Relaxed structures: Ga4TeSe3

A uniaxial stress strained Ga4TeSe3 along [010]. Positive strain is tensile. Indices refer to the conventional cell of the ordered crystal (Cm). On the hexagonal axes of the simpler crystal in which Se and Te aren't told apart, [010] is of the type <11-20>. The atoms and the rest of the lattice relaxed, so that the only stress is the imposed one.

Ga4TeSe3 (Cm), relaxed in r2SCAN+D3(BJ) (VASP):
{"group": "Cm", "cell": {"a": 13.27, "b": 7.667, "c": 9.265, "beta": 117.39}, "sites": [["Ga", "2a", 0.0473, 0.5, 0.1469], ["Ga", "2a", 0.0493, 0, 0.1459], ["Ga", "2a", 0.4519, 0.5, 0.8501], ["Ga", "2a", 0.4556, 0, 0.852], ["Ga", "4b", 0.1994, 0.2534, 0.8497], ["Ga", "4b", 0.2941, 0.2453, 0.1446], ["Se", "2a", 0.2408, 0.5, 0.7145], ["Se", "2a", 0.423, 0, 0.2816], ["Se", "4b", 0.1741, 0.2494, 0.2832], ["Se", "4b", 0.4904, 0.2488, 0.7131], ["Te", "2a", 0.2333, 0, 0.686], ["Te", "2a", 0.4315, 0.5, 0.3092]]}

Ga4TeSe3 (Cm), +0.8% uniaxial strain along [010], relaxed in r2SCAN+D3(BJ) (VASP):
{"group": "Cm", "cell": {"a": 13.242, "b": 7.728, "c": 9.226, "beta": 117.19}, "sites": [["Ga", "2a", 0.0471, 0.5, 0.1473], ["Ga", "2a", 0.0492, 0, 0.1462], ["Ga", "2a", 0.4521, 0.5, 0.8496], ["Ga", "2a", 0.4561, 0, 0.8517], ["Ga", "4b", 0.2002, 0.2534, 0.8493], ["Ga", "4b", 0.2942, 0.2452, 0.145], ["Se", "2a", 0.2412, 0.5, 0.7141], ["Se", "2a", 0.4221, 0, 0.2821], ["Se", "4b", 0.173, 0.2493, 0.283], ["Se", "4b", 0.4911, 0.2487, 0.7134], ["Te", "2a", 0.2339, 0, 0.6856], ["Te", "2a", 0.4303, 0.5, 0.3094]]}

Ga4TeSe3 (Cm), +0.8% uniaxial strain along [010], relaxed in rev-vdW-DF2 (VASP):
{"group": "Cm", "cell": {"a": 13.372, "b": 7.804, "c": 9.23, "beta": 117.64}, "sites": [["Ga", "2a", 0.0484, 0.5, 0.15], ["Ga", "2a", 0.0501, 0, 0.1478], ["Ga", "2a", 0.4513, 0.5, 0.8473], ["Ga", "2a", 0.4553, 0, 0.8506], ["Ga", "4b", 0.1991, 0.2534, 0.8471], ["Ga", "4b", 0.295, 0.2453, 0.1466], ["Se", "2a", 0.2388, 0.5, 0.7086], ["Se", "2a", 0.4242, 0, 0.2876], ["Se", "4b", 0.1755, 0.249, 0.2887], ["Se", "4b", 0.4886, 0.2482, 0.7079], ["Te", "2a", 0.2319, 0, 0.681], ["Te", "2a", 0.4324, 0.5, 0.3141]]}

Ga4TeSe3 (Cm), +1.6% uniaxial strain along [010], relaxed in r2SCAN+D3(BJ) (VASP):
{"group": "Cm", "cell": {"a": 13.217, "b": 7.79, "c": 9.199, "beta": 117.08}, "sites": [["Ga", "2a", 0.0474, 0.5, 0.1476], ["Ga", "2a", 0.0493, 0, 0.1464], ["Ga", "2a", 0.4523, 0.5, 0.8493], ["Ga", "2a", 0.4564, 0, 0.8514], ["Ga", "4b", 0.2005, 0.2535, 0.8489], ["Ga", "4b", 0.2944, 0.245, 0.1453], ["Se", "2a", 0.2413, 0.5, 0.714], ["Se", "2a", 0.4216, 0, 0.2821], ["Se", "4b", 0.1723, 0.2492, 0.2829], ["Se", "4b", 0.4912, 0.2487, 0.7135], ["Te", "2a", 0.234, 0, 0.6857], ["Te", "2a", 0.4296, 0.5, 0.3093]]}

Ga4TeSe3 (Cm), +1.6% uniaxial strain along [010], relaxed in rev-vdW-DF2 (VASP):
{"group": "Cm", "cell": {"a": 13.345, "b": 7.866, "c": 9.193, "beta": 117.48}, "sites": [["Ga", "2a", 0.0484, 0.5, 0.1504], ["Ga", "2a", 0.0501, 0, 0.1482], ["Ga", "2a", 0.4517, 0.5, 0.8468], ["Ga", "2a", 0.4558, 0, 0.8501], ["Ga", "4b", 0.1995, 0.2536, 0.8466], ["Ga", "4b", 0.295, 0.2451, 0.147], ["Se", "2a", 0.2392, 0.5, 0.7084], ["Se", "2a", 0.4234, 0, 0.2879], ["Se", "4b", 0.1746, 0.249, 0.2887], ["Se", "4b", 0.4891, 0.2481, 0.7078], ["Te", "2a", 0.2324, 0, 0.6809], ["Te", "2a", 0.4314, 0.5, 0.3142]]}

Ga4TeSe3 (Cm), +2.4% uniaxial strain along [010], relaxed in r2SCAN+D3(BJ) (VASP):
{"group": "Cm", "cell": {"a": 13.191, "b": 7.851, "c": 9.168, "beta": 116.95}, "sites": [["Ga", "2a", 0.0475, 0.5, 0.1479], ["Ga", "2a", 0.0495, 0, 0.1468], ["Ga", "2a", 0.4528, 0.5, 0.8489], ["Ga", "2a", 0.4567, 0, 0.851], ["Ga", "4b", 0.2008, 0.2537, 0.8486], ["Ga", "4b", 0.2945, 0.245, 0.1457], ["Se", "2a", 0.2416, 0.5, 0.714], ["Se", "2a", 0.4209, 0, 0.2821], ["Se", "4b", 0.1716, 0.2492, 0.2829], ["Se", "4b", 0.4915, 0.2486, 0.7135], ["Te", "2a", 0.2342, 0, 0.6858], ["Te", "2a", 0.4288, 0.5, 0.3093]]}

Ga4TeSe3 (Cm), +2.4% uniaxial strain along [010], relaxed in rev-vdW-DF2 (VASP):
{"group": "Cm", "cell": {"a": 13.319, "b": 7.928, "c": 9.157, "beta": 117.32}, "sites": [["Ga", "2a", 0.0484, 0.5, 0.1508], ["Ga", "2a", 0.0502, 0, 0.1486], ["Ga", "2a", 0.4521, 0.5, 0.8464], ["Ga", "2a", 0.4562, 0, 0.8497], ["Ga", "4b", 0.2, 0.2536, 0.8462], ["Ga", "4b", 0.2951, 0.245, 0.1475], ["Se", "2a", 0.2396, 0.5, 0.7082], ["Se", "2a", 0.4226, 0, 0.288], ["Se", "4b", 0.1737, 0.249, 0.2888], ["Se", "4b", 0.4895, 0.2481, 0.7078], ["Te", "2a", 0.2328, 0, 0.6808], ["Te", "2a", 0.4305, 0.5, 0.3143]]}

Ga4TeSe3 (Cm), +2.4% uniaxial strain along [010], other dimensions held, relaxed in r2SCAN+D3(BJ) (VASP):
{"group": "Cm", "cell": {"a": 13.271, "b": 7.851, "c": 9.266, "beta": 117.41}, "sites": [["Ga", "2a", 0.048, 0.5, 0.1468], ["Ga", "2a", 0.05, 0, 0.1464], ["Ga", "2a", 0.4521, 0.5, 0.8501], ["Ga", "2a", 0.4563, 0, 0.8514], ["Ga", "4b", 0.2, 0.2536, 0.8494], ["Ga", "4b", 0.2947, 0.2448, 0.145], ["Se", "2a", 0.2408, 0.5, 0.7164], ["Se", "2a", 0.4221, 0, 0.2797], ["Se", "4b", 0.1728, 0.2491, 0.2811], ["Se", "4b", 0.4906, 0.249, 0.7152], ["Te", "2a", 0.2335, 0, 0.6881], ["Te", "2a", 0.4299, 0.5, 0.3071]]}

Ga4TeSe3 (Cm), +2.4% uniaxial strain along [010], other dimensions held, relaxed in rev-vdW-DF2 (VASP):
{"group": "Cm", "cell": {"a": 13.397, "b": 7.928, "c": 9.263, "beta": 117.78}, "sites": [["Ga", "2a", 0.0489, 0.5, 0.1497], ["Ga", "2a", 0.0506, 0, 0.148], ["Ga", "2a", 0.4515, 0.5, 0.8476], ["Ga", "2a", 0.4556, 0, 0.8502], ["Ga", "4b", 0.1992, 0.2535, 0.8472], ["Ga", "4b", 0.2953, 0.245, 0.1466], ["Se", "2a", 0.2388, 0.5, 0.7109], ["Se", "2a", 0.4238, 0, 0.2854], ["Se", "4b", 0.1749, 0.2488, 0.2867], ["Se", "4b", 0.4886, 0.2484, 0.7098], ["Te", "2a", 0.2319, 0, 0.6833], ["Te", "2a", 0.4316, 0.5, 0.3118]]}
